Crystal record: KCdFBrCl (P1)

This crystal was built from KCdFCl2 (P21/m) by replacing 50% of the Cl by Br in an ordered pattern, then rearranging the Br and Cl atoms into a pattern of space group P1.

Method
We optimised the atoms and lattice with plane-wave r2SCAN in VASP. We then ran the hybrid HSE06 (VASP) on the result.

Computing times, on virtual CPUs of a shared Intel Xeon server
Method | k-points | One run
r2SCAN (VASP) | 3×3×3 | not given
r2SCAN (GPAW) | 3×3×3 | 27 min on 8 CPUs
LC-ωPBE (VASP) | 2×2×2 | not given
HSE06 (VASP) | 2×2×2 | not given
One run is the wall time to compute the 20-atom cell from scratch, at fixed geometry with those k-points, plus any analysis of its bands, orbitals and charges, which differs between methods.

The formation energy's elemental references include the Br2 molecule.

Structure
The crystal is triclinic (P1). Its primitive cell in extended XYZ format, in Å:
20
Lattice="0.0534 8.0884 -0.0171 7.412 -3.9939 -0.4414 -4.2558 -0.0084 -8.7853" pbc="T T T"
F 1.709 -0.995 -3.277
F 1.755 3.075 -3.281
F 1.473 1.066 -5.969
F 1.481 5.025 -5.958
Br -1.368 3.051 -5.891
Br 4.528 -3.034 -3.332
Br 1.168 -0.996 -8.829
Br 2.061 5.117 -0.413
Cl -1.191 7.112 -5.96
Cl 4.451 1.037 -3.303
Cl 0.981 3.037 -8.791
Cl 2.211 1.026 -0.454
K 2.869 -1.007 -5.624
K 3.037 3.033 -5.653
K 0.29 1.054 -3.613
K 0.22 5.089 -3.601
Cd 3.373 -0.954 -1.887
Cd 3.392 3.024 -1.864
Cd -0.187 1.022 -7.367
Cd -0.157 5.08 -7.371

Stability
At 0 K, the machine-learned potential PET-MAD-S 1.6 finds no imaginary vibration in a supercell of 80 atoms. In r2SCAN another ordering, of space group Cm, lies 2 meV/atom lower.

Properties
Property | Method and value
Band gap (eV) | r2SCAN gives 4.12, HSE06 gives 4.79
Formation energy (eV/atom) | r2SCAN gives −1.978
Volume per atom (Å³) | r2SCAN gives 27.20
Harmonic-mean electron mass (m_e) | r2SCAN gives 0.467

In r2SCAN the gap is nearly direct in this ordered cell; the valence edge is mainly Br p. LC-ωPBE typically makes a semiconductor's gap 4.5 eV too wide. The hybrid LC-ωPBE in the program VASP disagrees on the band gap, giving 10.04 eV.